Relaxed structures: RuIr3Ni2Si3

In RuIr3Ni2Si3, one Ir atom in 12 (next to 3 Ni, 1 Ru and 6 Si) was replaced by Al or Ag. All runs used one cell of 36 atoms, in which the atoms and the lattice relaxed.

RuIr3Ni2Si3 (P3m1), relaxed in r2SCAN (VASP):
{"group": "P3m1", "cell": {"a": 3.853, "c": 9.963}, "sites": [["Ir", "1a", 0, 0, 0.5609], ["Ir", "1c", "2/3", "1/3", 0.3957], ["Ir", "1c", "2/3", "1/3", 0.9278], ["Ni", "1a", 0, 0, 0.2406], ["Ni", "1b", "1/3", "2/3", 0.094], ["Ru", "1c", "2/3", "1/3", 0.663], ["Si", "1a", 0, 0, 0.014], ["Si", "1b", "1/3", "2/3", 0.3224], ["Si", "1b", "1/3", "2/3", 0.7815]]}

RuIr3Ni2Si3 (P3m1), relaxed in PBEsol (VASP):
{"group": "P3m1", "cell": {"a": 3.852, "c": 9.851}, "sites": [["Ir", "1b", "1/3", "2/3", 0.0722], ["Ir", "1b", "1/3", "2/3", 0.6041], ["Ir", "1c", "2/3", "1/3", 0.4407], ["Ni", "1a", 0, 0, 0.9066], ["Ni", "1c", "2/3", "1/3", 0.7577], ["Ru", "1b", "1/3", "2/3", 0.3374], ["Si", "1a", 0, 0, 0.2188], ["Si", "1a", 0, 0, 0.6761], ["Si", "1c", "2/3", "1/3", 0.9864]]}

Al substituting for Ir (next to 3 Ni, 1 Ru and 6 Si) in RuIr3Ni2Si3 (P3m1), 1 in 12, relaxed in r2SCAN (VASP):
{"group": "P3m1", "cell": {"a": 7.755, "c": 9.892}, "sites": [["Al", "1a", 0, 0, 0.929], ["Ir", "1a", 0, 0, 0.4004], ["Ir", "1c", "2/3", "1/3", 0.5543], ["Ir", "3d", 0.0009, 0.5005, 0.9273], ["Ir", "3d", 0.1653, 0.3307, 0.5581], ["Ir", "3d", 0.5013, 0.0026, 0.3948], ["Ni", "1b", "1/3", "2/3", 0.1089], ["Ni", "1c", "2/3", "1/3", 0.2396], ["Ni", "3d", 0.1654, 0.3307, 0.2492], ["Ni", "3d", 0.322, 0.161, 0.0845], ["Ru", "1a", 0, 0, 0.6822], ["Ru", "3d", 0.0022, 0.5011, 0.6606], ["Si", "1b", "1/3", "2/3", 0.3371], ["Si", "1b", "1/3", "2/3", 0.7749], ["Si", "1c", "2/3", "1/3", 0.0119], ["Si", "3d", 0.1768, 0.3536, 0.025], ["Si", "3d", 0.3339, 0.167, 0.3193], ["Si", "3d", 0.341, 0.1705, 0.7685]]}

Al substituting for Ir (next to 3 Ni, 1 Ru and 6 Si) in RuIr3Ni2Si3 (P3m1), 1 in 12, relaxed in PBEsol (VASP):
{"group": "P3m1", "cell": {"a": 7.757, "c": 9.77}, "sites": [["Al", "1a", 0, 0, 0.9303], ["Ir", "1a", 0, 0, 0.4011], ["Ir", "1c", "2/3", "1/3", 0.5538], ["Ir", "3d", 0.0009, 0.5004, 0.9271], ["Ir", "3d", 0.1657, 0.3314, 0.5559], ["Ir", "3d", 0.5016, 0.0031, 0.3944], ["Ni", "1b", "1/3", "2/3", 0.1095], ["Ni", "1c", "2/3", "1/3", 0.2408], ["Ni", "3d", 0.1653, 0.3306, 0.2511], ["Ni", "3d", 0.3227, 0.1614, 0.0837], ["Ru", "1a", 0, 0, 0.68], ["Ru", "3d", 0.003, 0.5015, 0.6603], ["Si", "1b", "1/3", "2/3", 0.3405], ["Si", "1b", "1/3", "2/3", 0.7768], ["Si", "1c", "2/3", "1/3", 0.0107], ["Si", "3d", 0.1768, 0.3535, 0.0244], ["Si", "3d", 0.3335, 0.1667, 0.3206], ["Si", "3d", 0.3408, 0.1704, 0.7679]]}

Ag substituting for Ir (next to 3 Ni, 1 Ru and 6 Si) in RuIr3Ni2Si3 (P3m1), 1 in 12, relaxed in r2SCAN (VASP):
{"group": "P3m1", "cell": {"a": 7.74, "c": 9.977}, "sites": [["Ag", "1a", 0, 0, 0.9308], ["Ir", "1a", 0, 0, 0.3953], ["Ir", "1c", "2/3", "1/3", 0.5597], ["Ir", "3d", 0.0002, 0.5001, 0.9279], ["Ir", "3d", 0.1674, 0.3348, 0.5563], ["Ir", "3d", 0.5013, 0.0027, 0.3967], ["Ni", "1b", "1/3", "2/3", 0.1063], ["Ni", "1c", "2/3", "1/3", 0.2429], ["Ni", "3d", 0.1665, 0.333, 0.2465], ["Ni", "3d", 0.3324, 0.1662, 0.0918], ["Ru", "1a", 0, 0, 0.6601], ["Ru", "3d", 0.0025, 0.5012, 0.6631], ["Si", "1b", "1/3", "2/3", 0.3334], ["Si", "1b", "1/3", "2/3", 0.7799], ["Si", "1c", "2/3", "1/3", 0.0149], ["Si", "3d", 0.1753, 0.3506, 0.0233], ["Si", "3d", 0.3337, 0.1669, 0.3212], ["Si", "3d", 0.3357, 0.1679, 0.7654]]}

Ag substituting for Ir (next to 3 Ni, 1 Ru and 6 Si) in RuIr3Ni2Si3 (P3m1), 1 in 12, relaxed in PBEsol (VASP):
{"group": "P3m1", "cell": {"a": 7.736, "c": 9.856}, "sites": [["Ag", "1a", 0, 0, 0.932], ["Ir", "1a", 0, 0, 0.3958], ["Ir", "1c", "2/3", "1/3", 0.5582], ["Ir", "3d", 0.1673, 0.3347, 0.5552], ["Ir", "3d", 0.5001, 0.0002, 0.9274], ["Ir", "3d", 0.5013, 0.0026, 0.3963], ["Ni", "1b", "1/3", "2/3", 0.1048], ["Ni", "1c", "2/3", "1/3", 0.2441], ["Ni", "3d", 0.1665, 0.3331, 0.2476], ["Ni", "3d", 0.3327, 0.1663, 0.0909], ["Ru", "1a", 0, 0, 0.6608], ["Ru", "3d", 0.0025, 0.5012, 0.6623], ["Si", "1b", "1/3", "2/3", 0.3346], ["Si", "1b", "1/3", "2/3", 0.7802], ["Si", "1c", "2/3", "1/3", 0.014], ["Si", "3d", 0.1745, 0.3491, 0.0219], ["Si", "3d", 0.3335, 0.1667, 0.3226], ["Si", "3d", 0.3355, 0.1678, 0.7678]]}
